Relaxed structures: AgCu3

Films of AgCu3 were cut with (001) or (110) faces. Each has the bulk's composition, and bare surfaces. The in-plane lattice was held at the bulk's, and all atoms relaxed.

The (001) surface of AgCu3 (Imma), 14.8 Å film, relaxed in r2SCAN:
16
Lattice="3.7741 0 0 0 3.6882 0 0 0 25.7802" pbc="T T F"
Ag 2.831 1.844 6.36
Cu 0.944 0 6.678
Cu 2.831 0 8.316
Cu 0.944 1.844 8.321
Cu 0.944 0 10.008
Cu 2.831 1.844 10.003
Cu 0.944 1.844 11.834
Ag 2.831 0 11.885
Ag 0.944 0 13.895
Cu 2.831 1.844 13.946
Cu 2.831 0 15.772
Cu 0.944 1.844 15.777
Cu 0.944 0 17.464
Cu 2.831 1.844 17.46
Cu 2.831 0 19.102
Ag 0.944 1.844 19.42

The (001) surface of AgCu3 (Imma), 14.8 Å film, relaxed in PBEsol:
16
Lattice="3.7478 0 0 0 3.6733 0 0 0 25.7802" pbc="T T F"
Ag 2.811 1.837 6.412
Cu 0.937 0 6.701
Cu 2.811 0 8.344
Cu 0.937 1.837 8.347
Cu 0.937 0 10.035
Cu 2.811 1.837 10.028
Ag 2.811 0 11.893
Cu 0.937 1.837 11.857
Ag 0.937 0 13.887
Cu 2.811 1.837 13.923
Cu 2.811 0 15.745
Cu 0.937 1.837 15.752
Cu 0.937 0 17.436
Cu 2.811 1.837 17.434
Cu 2.811 0 19.08
Ag 0.937 1.837 19.368

The (110) surface of AgCu3 (Imma), 7.9 Å film, relaxed in r2SCAN:
24
Lattice="5.277 0 0 -2.6385 7.439 0 0 0 19.5584" pbc="T T F"
Ag 1.967 1.115 6.392
Cu 4.564 1.115 6.644
Cu -0.644 4.491 6.666
Cu 1.895 4.501 6.66
Cu 0.632 6.461 7.62
Ag -2.005 6.475 7.652
Cu 0.629 2.831 7.876
Cu 3.246 2.852 7.857
Cu 1.93 1.027 9.111
Cu -0.757 4.56 9.132
Cu 1.927 4.599 9.13
Ag 4.591 0.981 9.218
Ag 0.527 6.458 10.341
Cu 3.19 2.84 10.428
Cu 0.598 2.879 10.427
Cu -2.089 6.412 10.447
Cu -0.788 4.608 11.682
Cu 1.871 4.587 11.702
Ag 1.845 0.964 11.907
Cu 4.486 0.978 11.938
Cu 0.484 2.948 12.893
Cu 3.223 2.938 12.898
Cu 0.553 6.324 12.914
Ag -2.126 6.324 13.166

The (110) surface of AgCu3 (Imma), 7.9 Å film, relaxed in PBEsol:
24
Lattice="5.2478 0 0 -2.6239 7.3867 0 0 0 19.5584" pbc="T T F"
Ag 1.954 1.101 6.425
Cu 4.54 1.1 6.65
Cu -0.647 4.466 6.674
Cu 1.884 4.471 6.668
Cu 0.622 6.421 7.647
Ag -2 6.428 7.67
Cu 0.622 2.809 7.885
Cu 3.226 2.83 7.868
Cu 1.914 1.005 9.12
Cu -0.751 4.536 9.134
Cu 1.915 4.573 9.133
Ag 4.558 0.973 9.21
Ag 0.531 6.414 10.348
Cu 3.175 2.814 10.425
Cu 0.592 2.85 10.424
Cu -2.072 6.381 10.439
Cu -0.781 4.577 11.673
Cu 1.863 4.557 11.69
Ag 1.841 0.958 11.888
Cu 4.467 0.966 11.912
Cu 0.489 2.921 12.885
Cu 3.206 2.916 12.89
Cu 0.549 6.287 12.908
Ag -2.112 6.286 13.133
